Relaxed structures from a DFT study of Ti on Si's site in SiC (F-43m)

They can include metastable forms and reference structures, such as a clean host or a free molecule. Learned potentials proposed many of the starting structures, and made any amorphous part.

A periodic cell (C36Si35Ti), relaxed in r2SCAN:
72
Lattice="0 -4.3567 8.7134 8.7134 0 4.3567 -4.3567 8.7134 0" pbc="T T T"
C -1.087 3.268 1.09
C 1.158 1.153 1.154
Si 2.197 0 2.193
Si 0.003 2.194 2.191
Si -2.177 4.356 2.181
Si 2.179 4.357 2.18
Si 0.001 6.532 2.178
C 1.093 -1.089 3.269
C -1.089 1.094 3.263
C 3.282 1.09 3.281
C 1.091 3.279 3.279
C -1.089 5.445 3.267
C 3.264 5.446 3.269
C 1.088 7.622 3.268
Si 0.002 0.008 4.349
Si 4.364 0.001 4.363
Si -2.178 2.179 4.356
Si 2.182 2.183 4.358
Si 6.521 2.196 4.358
Si 0 4.357 4.356
Si 4.351 4.365 4.36
Si -2.175 6.535 4.357
Si 2.165 6.523 4.358
C 3.27 -1.09 5.446
C 1.092 1.09 5.442
C -1.082 3.262 5.432
C 3.268 3.271 5.448
C -3.268 5.445 5.443
C 1.079 5.439 5.45
C 5.447 1.092 5.45
C 5.447 5.443 5.45
C 3.21 7.561 5.509
Si 0.002 -2.161 6.517
Si 4.356 -2.179 6.536
Si 2.182 0.002 6.532
Si 6.525 0.002 6.548
Si 0.002 2.176 6.532
Si 4.355 2.181 6.537
Si -2.169 4.355 6.52
Si 2.177 4.356 6.538
Si 4.36 6.521 6.552
C 1.095 -1.091 7.62
C 5.432 -1.092 7.63
C -1.076 1.076 7.624
C 3.266 1.09 7.623
C -3.206 3.203 7.565
C 1.086 3.265 7.623
C 5.446 3.266 7.626
C -1.094 5.444 7.619
C 3.267 5.432 7.639
Ti 0 -4.351 8.713
Si 2.195 -2.165 8.711
Si 6.532 -2.178 8.712
Si 0.008 -0.007 8.713
Si 4.355 0.001 8.712
Si -2.164 2.162 8.716
Si 2.176 2.177 8.712
Si 4.357 4.349 8.72
Si -0.007 4.355 8.706
C 5.43 -3.268 9.791
C 3.278 -1.076 9.803
C 7.624 -1.075 9.786
C 1.09 1.086 9.803
C 5.446 1.083 9.791
C -1.088 3.264 9.802
C 3.265 3.261 9.805
Si 4.357 -2.174 10.893
Si 6.535 0.003 10.889
Si 4.355 2.163 10.881
Si 2.162 4.355 10.877
C 7.559 -3.201 11.915
C 5.434 -1.073 11.982

A periodic cell (C36Si35Ti, charge -2), relaxed in r2SCAN:
72
Lattice="0 -4.3567 8.7134 8.7134 0 4.3567 -4.3567 8.7134 0" pbc="T T T"
C -1.098 3.259 1.086
C 1.18 1.155 1.157
Si 2.195 -0.003 2.185
Si 0.003 2.184 2.182
Si -2.187 4.351 2.177
Si -0.009 6.526 2.175
C 1.087 -1.096 3.259
C -1.095 1.087 3.253
C 3.276 1.085 3.281
C 1.087 3.274 3.27
C -1.098 5.438 3.262
C 3.252 5.447 3.264
C 1.069 7.614 3.262
Si -0.006 0.001 4.341
Si 6.508 2.184 4.347
Si -0.008 4.349 4.347
Si 4.354 -0.004 4.361
Si 2.178 2.178 4.351
Si 4.344 4.366 4.35
Si -2.186 6.527 4.351
Si 2.153 6.528 4.356
C 3.26 -1.099 5.443
C 1.086 1.083 5.432
C 5.433 1.088 5.446
C -1.087 3.255 5.424
C 3.26 3.27 5.443
C -3.276 5.436 5.441
C 1.071 5.427 5.44
C 5.44 5.441 5.445
C 3.174 7.555 5.504
Si -0.014 -2.179 6.523
Si 2.171 -0.004 6.528
Si 6.514 -0.005 6.533
Si -0.006 2.165 6.527
Si 4.346 2.175 6.532
Si -2.171 4.349 6.524
Si 2.167 4.352 6.534
Si -0.004 6.526 6.531
Si 4.344 6.522 6.54
C -3.18 3.182 7.55
C 1.089 -1.102 7.614
C 5.425 -1.095 7.628
C -1.077 1.063 7.618
C 3.257 1.084 7.616
C 1.079 3.255 7.616
C 5.437 3.26 7.621
C -1.092 5.439 7.612
C 3.259 5.428 7.632
Si 2.19 -2.178 8.706
Si 6.52 -2.185 8.705
Si 0.002 -0.015 8.706
Si 4.348 0.001 8.705
Si -2.164 2.156 8.703
Si 2.167 2.167 8.706
Si 6.531 2.171 8.703
Si 4.346 4.346 8.715
Ti -4.343 4.361 8.701
Si -0.012 4.352 8.696
C 5.422 -3.274 9.781
C 3.271 -1.076 9.796
C 7.617 -1.085 9.781
C 1.081 1.078 9.799
C 5.441 1.079 9.783
C -1.088 3.256 9.797
C 3.253 3.255 9.802
Si 4.35 -2.179 10.888
Si 2.176 -0.002 10.888
Si 6.529 -0.001 10.885
Si 4.354 2.161 10.881
Si 2.148 4.353 10.883
C 7.52 -3.209 11.908
C 5.429 -1.071 11.976

A periodic cell (C36Si35Ti, charge -1, atomic moments summing to 0.2 μB), relaxed in r2SCAN:
72
Lattice="0 -4.3567 8.7134 8.7134 0 4.3567 -4.3567 8.7134 0" pbc="T T T"
C -1.091 3.264 1.093
C 1.168 1.152 1.158
Si 2.197 -0.003 2.194
Si 0.001 2.188 2.192
Si -2.18 4.354 2.185
Si 2.178 4.355 2.182
Si -0.002 6.53 2.181
C 1.091 -1.091 3.271
C -1.092 1.091 3.266
C 3.279 1.088 3.286
C 1.089 3.275 3.279
C -1.091 5.442 3.271
C 3.259 5.444 3.272
C 1.08 7.619 3.271
Si -0.001 0.005 4.352
Si 4.36 -0.001 4.367
Si 2.18 2.18 4.361
Si 6.516 2.189 4.36
Si -0.002 4.353 4.357
Si 4.349 4.366 4.361
Si -2.178 6.532 4.36
Si 2.161 6.526 4.361
C 1.089 1.087 5.445
C -1.084 3.26 5.435
C -3.27 5.442 5.447
C 1.078 5.434 5.449
C 3.267 -1.094 5.451
C 5.44 1.091 5.453
C 3.264 3.271 5.45
C 5.445 5.442 5.454
C 3.196 7.562 5.509
Si -0.003 -2.17 6.527
Si 2.178 0 6.536
Si 6.521 0.001 6.545
Si -0.002 2.171 6.537
Si 4.351 2.18 6.54
Si -2.17 4.354 6.529
Si 2.174 4.356 6.542
Si 0.001 6.532 6.539
Si 4.355 6.524 6.55
C 1.094 -1.096 7.623
C 5.432 -1.091 7.634
C -1.077 1.07 7.628
C 3.263 1.088 7.625
C -3.196 3.197 7.568
C 1.085 3.261 7.625
C 5.442 3.265 7.629
C -1.09 5.442 7.62
C 3.266 5.433 7.639
Ti 0.009 -4.35 8.712
Si 2.195 -2.172 8.713
Si 6.528 -2.181 8.714
Si 0.005 -0.01 8.715
Si 4.354 0.002 8.714
Si -2.164 2.161 8.717
Si 2.173 2.173 8.715
Si 6.533 2.177 8.715
Si 4.352 4.35 8.723
Si -0.008 4.354 8.706
C 5.429 -3.271 9.791
C 3.276 -1.077 9.805
C 7.622 -1.081 9.791
C 1.087 1.082 9.806
C 5.444 1.082 9.795
C -1.085 3.261 9.804
C 3.261 3.259 9.809
Si 4.355 -2.178 10.895
Si 6.533 0.001 10.894
Si 4.354 2.163 10.889
Si 2.157 4.353 10.886
C 7.544 -3.208 11.92
C 5.432 -1.074 11.985

A periodic cell (C72Si71Ti), relaxed in r2SCAN:
144
Lattice="-8.7134 -6.535 6.535 -8.7134 -6.535 -6.535 8.7134 -6.535 6.535" pbc="T T T"
Si -6.519 -6.532 -4.34
C -7.623 -7.624 -3.265
C -5.432 -5.444 -3.254
Si -8.714 -10.898 -2.171
Si -10.892 -8.715 -2.174
Si -6.535 -8.714 -2.176
Si -8.713 -6.535 -2.177
Si -4.351 -6.534 -2.173
C -11.981 -9.803 -1.088
C -7.623 -9.804 -1.087
C -3.28 -9.788 -1.092
C -9.8 -7.625 -1.088
C -5.449 -7.62 -1.089
C -3.265 -5.446 -1.086
Si -10.893 -10.893 0
Si -6.534 -10.893 0
Si -2.194 -10.875 -0.003
Si -8.714 -8.716 0.001
Si -4.362 -8.707 -0.001
Si 0 -8.711 -0.001
Si -6.539 -6.535 0
Si -2.175 -6.534 -0.001
Si -4.363 -4.363 0
Si 0 -4.358 0
Si -2.195 -2.195 0.002
Ti 0.001 -0.001 0
C -11.982 -11.981 1.089
C -7.623 -11.984 1.085
C -3.268 -11.98 1.089
C -9.803 -9.805 1.088
C -5.444 -9.802 1.087
C -1.09 -9.799 1.089
C -7.626 -7.625 1.089
C -3.264 -7.622 1.085
C 1.087 -7.623 1.09
C -5.45 -5.449 1.088
C -1.088 -5.446 1.09
C -3.281 -3.282 1.091
C 1.089 -3.27 1.09
C 1.157 -11.912 1.157
C -1.158 -1.157 1.157
Si -10.892 -13.07 2.177
Si -6.533 -13.07 2.177
Si -2.195 -13.071 2.195
Si -13.067 -10.889 2.18
Si -8.713 -10.899 2.171
Si -4.357 -10.891 2.178
Si 0.002 -10.874 2.194
Si -10.892 -8.714 2.176
Si -6.535 -8.716 2.175
Si -2.179 -8.71 2.178
Si 2.179 -8.709 2.18
Si -8.714 -6.535 2.177
Si -4.352 -6.535 2.171
Si 0 -6.534 2.181
Si -2.18 -4.36 2.181
Si 2.178 -4.359 2.179
Si -0.002 -2.194 2.195
C -11.982 -14.158 3.266
C -7.623 -14.158 3.264
C -3.28 -14.161 3.282
C -9.803 -11.983 3.265
C -5.444 -11.982 3.267
C -1.089 -11.98 3.27
C -11.979 -9.801 3.269
C -7.624 -9.817 3.254
C -3.265 -9.803 3.266
C 1.089 -9.788 3.281
C -9.803 -7.625 3.265
C -5.432 -7.626 3.253
C -1.091 -7.622 3.269
C 3.268 -7.622 3.268
C -3.269 -5.447 3.268
C 1.089 -5.446 3.27
C -1.089 -3.281 3.281
C 3.265 -3.266 3.266
Si -8.712 -8.73 4.34
Si -6.519 -6.537 4.339
Si -10.892 -15.245 4.354
Si -6.535 -15.246 4.355
Si -8.712 -13.07 4.354
Si -4.362 -13.07 4.363
Si -10.891 -10.894 4.355
Si -6.534 -10.896 4.354
Si -2.179 -10.891 4.359
Si 2.179 -10.889 4.36
Si -4.354 -8.716 4.354
Si 0 -8.706 4.363
Si 4.356 -8.713 4.355
Si -2.18 -6.535 4.358
Si 2.179 -6.534 4.358
Si -4.356 -4.356 4.356
Si 4.354 -4.354 4.354
C -7.624 -16.335 5.444
C -9.801 -14.158 5.444
C -5.449 -14.159 5.449
C -7.625 -11.982 5.445
C -3.264 -11.984 5.447
C 1.088 -11.979 5.446
C -9.803 -9.805 5.445
C -5.432 -9.817 5.444
C -1.09 -9.799 5.446
C 3.269 -9.801 5.447
C -7.556 -7.693 5.377
C -3.27 -7.624 5.445
C 1.09 -7.62 5.449
C 5.444 -7.624 5.445
C -5.445 -5.446 5.445
C -1.09 -5.449 5.449
C 3.269 -5.446 5.446
Si -6.519 -17.41 6.536
Si -4.351 -15.242 6.535
Si -6.538 -13.07 6.535
Si -2.175 -13.07 6.535
Si -4.351 -10.899 6.535
Si -0.001 -10.889 6.534
Si -6.519 -8.73 6.533
Si -2.18 -8.712 6.534
Si 2.179 -8.711 6.535
Si -4.357 -6.535 6.535
Si 0 -6.535 6.535
Si 4.357 -6.534 6.535
C -5.433 -16.323 7.626
C -3.264 -14.155 7.623
C -5.45 -11.982 7.621
C -1.087 -11.979 7.623
C -3.269 -9.801 7.622
C 1.09 -9.8 7.621
C -5.445 -7.625 7.624
C -1.09 -7.621 7.62
C 3.269 -7.624 7.624
Si -4.362 -13.069 8.707
Si -2.18 -10.889 8.709
Si 2.178 -10.89 8.71
Si -4.356 -8.714 8.714
Si 0 -8.707 8.706
Si 4.354 -8.715 8.715
C -3.28 -11.979 9.788
C 1.089 -11.98 9.799
C -1.089 -9.789 9.788
C 3.266 -9.804 9.803
Si -2.194 -13.068 10.875
Si -0.002 -10.876 10.875
C -1.157 -11.913 11.913

A periodic cell (C36Si35Ti), relaxed in HSE06:
72
Lattice="0 -4.3567 8.7134 8.7134 0 4.3567 -4.3567 8.7134 0" pbc="T T T"
C -1.087 3.268 1.09
C 1.158 1.153 1.154
Si 2.197 0 2.193
Si 0.003 2.194 2.191
Si -2.177 4.356 2.181
Si 2.179 4.357 2.18
Si 0.001 6.532 2.178
C 1.093 -1.089 3.269
C -1.089 1.094 3.263
C 3.282 1.09 3.281
C 1.091 3.279 3.279
C -1.089 5.445 3.267
C 3.264 5.446 3.269
C 1.088 7.622 3.268
Si 0.002 0.008 4.349
Si 4.364 0.001 4.363
Si -2.178 2.179 4.356
Si 2.182 2.183 4.358
Si 6.521 2.196 4.358
Si 0 4.357 4.356
Si 4.351 4.365 4.36
Si -2.175 6.535 4.357
Si 2.165 6.523 4.358
C 3.27 -1.09 5.446
C 1.092 1.09 5.442
C -1.082 3.262 5.432
C 3.268 3.271 5.448
C -3.268 5.445 5.443
C 1.079 5.439 5.45
C 5.447 1.092 5.45
C 5.447 5.443 5.45
C 3.21 7.561 5.509
Si 0.002 -2.161 6.517
Si 4.356 -2.179 6.536
Si 2.182 0.002 6.532
Si 6.525 0.002 6.548
Si 0.002 2.176 6.532
Si 4.355 2.181 6.537
Si -2.169 4.355 6.52
Si 2.177 4.356 6.538
Si 4.36 6.521 6.552
C 1.095 -1.091 7.62
C 5.432 -1.092 7.63
C -1.076 1.076 7.624
C 3.266 1.09 7.623
C -3.206 3.203 7.565
C 1.086 3.265 7.623
C 5.446 3.266 7.626
C -1.094 5.444 7.619
C 3.267 5.432 7.639
Ti 0 -4.351 8.713
Si 2.195 -2.165 8.711
Si 6.532 -2.178 8.712
Si 0.008 -0.007 8.713
Si 4.355 0.001 8.712
Si -2.164 2.162 8.716
Si 2.176 2.177 8.712
Si 4.357 4.349 8.72
Si -0.007 4.355 8.706
C 5.43 -3.268 9.791
C 3.278 -1.076 9.803
C 7.624 -1.075 9.786
C 1.09 1.086 9.803
C 5.446 1.083 9.791
C -1.088 3.264 9.802
C 3.265 3.261 9.805
Si 4.357 -2.174 10.893
Si 6.535 0.003 10.889
Si 4.355 2.163 10.881
Si 2.162 4.355 10.877
C 7.559 -3.201 11.915
C 5.434 -1.073 11.982

A periodic cell (C36Si35Ti, charge -2), relaxed in HSE06:
72
Lattice="0 -4.3567 8.7134 8.7134 0 4.3567 -4.3567 8.7134 0" pbc="T T T"
C 1.174 1.146 1.149
C -1.096 3.259 1.083
Si 2.195 -0.004 2.182
Si 0 2.179 2.179
Si -2.186 4.349 2.176
Si -0.007 6.528 2.177
C 1.086 -1.094 3.26
C -1.094 1.085 3.256
C 3.272 1.088 3.279
C 1.084 3.272 3.266
C -1.096 5.437 3.262
C 3.254 5.443 3.266
C 1.07 7.618 3.264
Si -0.007 0 4.345
Si 6.509 2.182 4.348
Si -0.006 4.348 4.348
Si -2.187 6.527 4.349
Si 4.35 -0.003 4.36
Si 2.172 2.177 4.352
Si 4.346 4.365 4.352
Si 2.154 6.528 4.355
C 3.259 -1.099 5.443
C 1.083 1.083 5.437
C 5.431 1.086 5.444
C -1.09 3.258 5.424
C 3.259 3.266 5.441
C -3.276 5.435 5.439
C 1.07 5.428 5.439
C 5.441 5.44 5.446
C 3.18 7.562 5.494
Si -0.011 -2.182 6.525
Si 2.168 -0.006 6.529
Si 6.517 -0.004 6.531
Si -0.008 2.168 6.528
Si 4.345 2.173 6.531
Si -2.174 4.348 6.527
Si 2.169 4.354 6.531
Si -0.003 6.527 6.532
Si 4.345 6.526 6.536
C 1.088 -1.104 7.618
C 5.426 -1.092 7.626
C -1.079 1.066 7.619
C 3.256 1.083 7.617
C -3.191 3.192 7.561
C 1.082 3.256 7.615
C 5.437 3.258 7.621
C -1.09 5.437 7.611
C 3.261 5.431 7.627
Si 2.192 -2.183 8.707
Si 6.523 -2.183 8.703
Si 0.002 -0.012 8.704
Si 4.349 0.001 8.706
Si -2.167 2.16 8.703
Si 2.168 2.169 8.707
Si 6.531 2.17 8.705
Si 4.346 4.348 8.711
Ti -4.348 4.362 8.702
Si -0.01 4.352 8.696
C 5.427 -3.273 9.779
C 3.269 -1.076 9.797
C 7.617 -1.086 9.786
C 1.081 1.08 9.798
C 5.439 1.079 9.785
C -1.085 3.256 9.796
C 3.257 3.256 9.802
Si 4.351 -2.182 10.885
Si 2.175 0 10.888
Si 6.529 0.001 10.887
Si 4.354 2.161 10.886
Si 2.151 4.354 10.883
C 7.527 -3.216 11.915
C 5.429 -1.073 11.975

A periodic cell (C36Si35Ti, charge -1, net moment 1 μB), relaxed in HSE06:
72
Lattice="0 -4.3567 8.7134 8.7134 0 4.3567 -4.3567 8.7134 0" pbc="T T T"
C -1.091 3.264 1.093
C 1.168 1.152 1.158
Si 2.197 -0.003 2.194
Si 0.001 2.188 2.192
Si -2.18 4.354 2.185
Si 2.178 4.355 2.182
Si -0.002 6.53 2.181
C 1.091 -1.091 3.271
C -1.092 1.091 3.266
C 3.279 1.088 3.286
C 1.089 3.275 3.279
C -1.091 5.442 3.271
C 3.259 5.444 3.272
C 1.08 7.619 3.271
Si -0.001 0.005 4.352
Si 4.36 -0.001 4.367
Si 2.18 2.18 4.361
Si 6.516 2.189 4.36
Si -0.002 4.353 4.357
Si 4.349 4.366 4.361
Si -2.178 6.532 4.36
Si 2.161 6.526 4.361
C 1.089 1.087 5.445
C -1.084 3.26 5.435
C -3.27 5.442 5.447
C 1.078 5.434 5.449
C 3.267 -1.094 5.451
C 5.44 1.091 5.453
C 3.264 3.271 5.45
C 5.445 5.442 5.454
C 3.196 7.562 5.509
Si -0.003 -2.17 6.527
Si 2.178 0 6.536
Si 6.521 0.001 6.545
Si -0.002 2.171 6.537
Si 4.351 2.18 6.54
Si -2.17 4.354 6.529
Si 2.174 4.356 6.542
Si 0.001 6.532 6.539
Si 4.355 6.524 6.55
C 1.094 -1.096 7.623
C 5.432 -1.091 7.634
C -1.077 1.07 7.628
C 3.263 1.088 7.625
C -3.196 3.197 7.568
C 1.085 3.261 7.625
C 5.442 3.265 7.629
C -1.09 5.442 7.62
C 3.266 5.433 7.639
Ti 0.009 -4.35 8.712
Si 2.195 -2.172 8.713
Si 6.528 -2.181 8.714
Si 0.005 -0.01 8.715
Si 4.354 0.002 8.714
Si -2.164 2.161 8.717
Si 2.173 2.173 8.715
Si 6.533 2.177 8.715
Si 4.352 4.35 8.723
Si -0.008 4.354 8.706
C 5.429 -3.271 9.791
C 3.276 -1.077 9.805
C 7.622 -1.081 9.791
C 1.087 1.082 9.806
C 5.444 1.082 9.795
C -1.085 3.261 9.804
C 3.261 3.259 9.809
Si 4.355 -2.178 10.895
Si 6.533 0.001 10.894
Si 4.354 2.163 10.889
Si 2.157 4.353 10.886
C 7.544 -3.208 11.92
C 5.432 -1.074 11.985

A periodic cell (C36Si35Ti), relaxed in DD-RSH-CAM:
72
Lattice="0 -4.3567 8.7134 8.7134 0 4.3567 -4.3567 8.7134 0" pbc="T T T"
C -1.087 3.268 1.09
C 1.153 1.15 1.151
Si 2.198 0.005 2.195
Si 0.007 2.197 2.193
Si -2.178 4.358 2.18
Si 2.182 4.36 2.181
Si 0.001 6.534 2.179
C 1.092 -1.089 3.267
C -1.087 1.093 3.261
C 3.284 1.092 3.282
C 1.095 3.281 3.279
C -1.089 5.446 3.268
C 3.265 5.45 3.271
C 1.09 7.623 3.269
Si 0.002 0.007 4.349
Si 4.364 0.002 4.364
Si -2.176 2.178 4.353
Si 2.183 2.183 4.36
Si 6.52 2.199 4.354
Si 0 4.355 4.357
Si 4.352 4.365 4.359
Si -2.177 6.536 4.357
Si 2.162 6.521 4.364
C 3.269 -1.09 5.446
C 1.093 1.089 5.442
C 5.45 1.092 5.449
C -1.081 3.26 5.431
C 3.269 3.272 5.45
C -3.267 5.444 5.445
C 5.446 5.447 5.449
C 1.077 5.435 5.451
C 3.211 7.566 5.507
Si -0.002 -2.162 6.516
Si 4.354 -2.18 6.535
Si 2.18 0.001 6.533
Si 0.003 2.174 6.532
Si 4.357 2.182 6.537
Si -2.166 4.351 6.519
Si 2.175 4.355 6.54
Si 6.522 -0.001 6.55
Si 4.355 6.52 6.554
C 1.095 -1.094 7.621
C 5.43 -1.093 7.63
C -1.076 1.074 7.622
C 3.266 1.09 7.622
C -3.21 3.206 7.567
C 1.084 3.264 7.625
C 5.447 3.268 7.626
C -1.095 5.443 7.619
C 3.266 5.431 7.639
Ti 0.001 -4.353 8.714
Si 2.196 -2.164 8.716
Si 6.53 -2.179 8.712
Si 0.008 -0.007 8.712
Si 4.356 0.001 8.712
Si -2.162 2.161 8.711
Si 2.176 2.176 8.712
Si -0.008 4.355 8.708
Si 4.355 4.35 8.72
C 5.429 -3.268 9.79
C 3.277 -1.074 9.803
C 7.624 -1.077 9.785
C 1.089 1.086 9.803
C 5.448 1.081 9.788
C -1.09 3.264 9.803
C 3.265 3.261 9.806
Si 4.357 -2.171 10.892
Si 6.536 0.002 10.887
Si 4.36 2.161 10.878
Si 2.161 4.36 10.876
C 7.563 -3.206 11.919
C 5.434 -1.072 11.981

A periodic cell (C36Si35Ti, charge -2), relaxed in DD-RSH-CAM:
72
Lattice="0 -4.3567 8.7134 8.7134 0 4.3567 -4.3567 8.7134 0" pbc="T T T"
C 1.169 1.142 1.146
C -1.095 3.259 1.082
Si 2.194 -0.003 2.183
Si 0.001 2.18 2.18
Si -2.186 4.35 2.175
Si -0.007 6.529 2.177
C 1.085 -1.094 3.26
C -1.094 1.085 3.255
C 3.272 1.087 3.279
C 1.084 3.273 3.266
C -1.096 5.437 3.261
C 3.255 5.444 3.267
C 1.071 7.619 3.264
Si -0.007 0 4.345
Si 6.51 2.182 4.347
Si -0.006 4.348 4.348
Si -2.187 6.527 4.349
Si 4.349 -0.003 4.36
Si 2.172 2.177 4.352
Si 4.346 4.365 4.352
Si 2.154 6.527 4.355
C 3.258 -1.1 5.443
C 1.083 1.083 5.437
C 5.433 1.085 5.444
C -1.09 3.257 5.423
C 3.259 3.266 5.441
C -3.277 5.435 5.439
C 1.07 5.428 5.439
C 5.441 5.441 5.445
C 3.184 7.564 5.492
Si -0.011 -2.181 6.524
Si 2.168 -0.006 6.53
Si 6.517 -0.005 6.532
Si -0.008 2.169 6.528
Si 4.346 2.172 6.531
Si -2.174 4.348 6.526
Si 2.169 4.353 6.53
Si -0.005 6.526 6.532
Si 4.346 6.524 6.537
C 1.088 -1.105 7.619
C 5.426 -1.093 7.626
C -1.079 1.067 7.619
C 3.256 1.082 7.617
C -3.195 3.196 7.564
C 1.082 3.257 7.615
C 5.438 3.258 7.62
C -1.091 5.436 7.612
C 3.261 5.431 7.627
Si 2.192 -2.183 8.708
Si 6.523 -2.183 8.703
Si 0.002 -0.011 8.705
Si 4.349 0 8.706
Si -2.167 2.16 8.703
Si 2.169 2.17 8.707
Si 6.531 2.17 8.704
Si 4.346 4.348 8.71
Ti -4.352 4.362 8.703
Si -0.01 4.353 8.696
C 5.427 -3.273 9.779
C 3.269 -1.076 9.798
C 7.617 -1.086 9.786
C 1.081 1.08 9.799
C 5.439 1.079 9.785
C -1.086 3.257 9.796
C 3.258 3.256 9.802
Si 4.35 -2.182 10.885
Si 2.175 0 10.889
Si 6.529 0.001 10.887
Si 4.355 2.161 10.885
Si 2.151 4.354 10.882
C 7.531 -3.218 11.917
C 5.429 -1.074 11.975

A periodic cell (C36Si35Ti, charge -1, net moment 1 μB), relaxed in DD-RSH-CAM:
72
Lattice="0 -4.3567 8.7134 8.7134 0 4.3567 -4.3567 8.7134 0" pbc="T T T"
C -1.09 3.265 1.093
C 1.164 1.147 1.155
Si 2.199 0.003 2.196
Si 0.007 2.191 2.193
Si -2.182 4.355 2.184
Si 2.18 4.361 2.186
Si -0.001 6.531 2.185
C 1.091 -1.092 3.267
C -1.088 1.089 3.26
C 3.281 1.091 3.287
C 1.092 3.279 3.28
C -1.093 5.442 3.27
C 3.261 5.451 3.275
C 1.082 7.621 3.273
Si 0 0.004 4.35
Si 4.359 0.001 4.368
Si -2.176 2.173 4.354
Si 2.181 2.182 4.361
Si 6.516 2.192 4.355
Si -0.002 4.354 4.358
Si 4.35 4.367 4.36
Si -2.182 6.531 4.359
Si 2.158 6.524 4.367
C 3.265 -1.094 5.449
C 1.091 1.086 5.442
C -1.084 3.259 5.432
C -3.271 5.439 5.449
C 5.445 1.09 5.453
C 3.267 3.271 5.452
C 1.074 5.433 5.453
C 5.445 5.445 5.452
C 3.198 7.563 5.508
Si -0.005 -2.17 6.525
Si 2.176 -0.002 6.536
Si 6.519 -0.005 6.548
Si 0.001 2.171 6.534
Si 4.353 2.177 6.54
Si -2.167 4.35 6.528
Si 2.172 4.354 6.541
Si -0.004 6.53 6.54
Si 4.349 6.519 6.554
C 1.093 -1.098 7.624
C 5.427 -1.094 7.634
C -1.074 1.07 7.625
C 3.262 1.087 7.625
C -3.198 3.2 7.569
C 1.083 3.26 7.627
C 5.444 3.262 7.629
C -1.093 5.44 7.623
C 3.262 5.429 7.642
Ti 0.003 -4.353 8.714
Si 2.195 -2.172 8.718
Si 6.527 -2.18 8.714
Si 0.007 -0.008 8.714
Si 4.353 0.002 8.715
Si -2.162 2.159 8.711
Si 2.174 2.172 8.715
Si 4.352 4.348 8.721
Si -0.009 4.354 8.709
C 5.427 -3.269 9.791
C 3.273 -1.073 9.806
C 7.623 -1.08 9.789
C 1.087 1.084 9.808
C 5.446 1.081 9.79
C -1.088 3.259 9.806
C 3.261 3.259 9.811
Si 4.355 -2.173 10.895
Si 6.535 0.003 10.891
Si 4.359 2.161 10.886
Si 2.156 4.359 10.885
C 7.547 -3.21 11.922
C 5.434 -1.07 11.983
